Ba3Pb2O7 (I4/mmm)

Ba3Pb2O7 was built from Ba3Zr2O7 (I4/mmm) by replacing Zr by Pb.

Quantum ESPRESSO relaxed the cell in PBEsol, with GBRV 1.5 ultrasoft PBEsol pseudopotentials, cutoffs of 60 Ry for the orbitals and 480 Ry for the density, and Gaussian smearing of 0.1 eV. That geometry also served for LAK (VASP) and LDA (VASP). A copy was also relaxed with the machine-learned potential PET-OMat-S.

Computing times, on virtual CPUs of a shared server
Method | k-points | One run
PBEsol (Quantum ESPRESSO) | 8×8×8 | 3 min on 16 CPUs
LDA (VASP) | 8×8×8 | not given
LAK (VASP) | 8×8×8 | not given
PET-OMat-S | n/a | under 1 s on 1 CPU
One run is the wall time to compute the 12-atom cell from scratch, at fixed geometry with those k-points, plus any analysis of its bands, orbitals and charges, which differs between methods.

A machine-learned potential finds that this structure, once disturbed, distorts and gains at least 10 meV per atom. Spin-orbit coupling is left out of the properties listed below, though the crystal holds Pb.

{"space_group": "I4/mmm (No. 139)", "abc_angstrom": [4.304, 4.304, 21.699], "angles": [90, 90, 90], "sites": [["O", "8g", 0, 0.5, 0.0971], ["O", "2b", 0, 0, 0.5], ["O", "4e", 0, 0, 0.302], ["Pb", "4e", 0, 0, 0.401], ["Ba", "2a", 0, 0, 0], ["Ba", "4e", 0, 0, 0.1844]]}

Pb has 6 O at 2.15 Å.

At 0 K, PET-OMat-S finds it unstable, with imaginary vibration in a supercell of 48 atoms (down to 109i cm⁻¹).

Band gap (eV): PBEsol gives 0.37, LAK gives 0.76, LDA gives 0.36
Formation energy (eV/atom): PBEsol gives −1.952
Volume per atom (Å³): PBEsol gives 16.75, PET-OMat-S gives 17.61
Bulk modulus (GPa): PET-OMat-S gives 90
Harmonic-mean electron mass (m_e): LAK gives 0.342, LDA gives 0.310

In PBEsol the gap is indirect; the valence edge is mainly O p; the conduction edge is mainly O p and Pb s.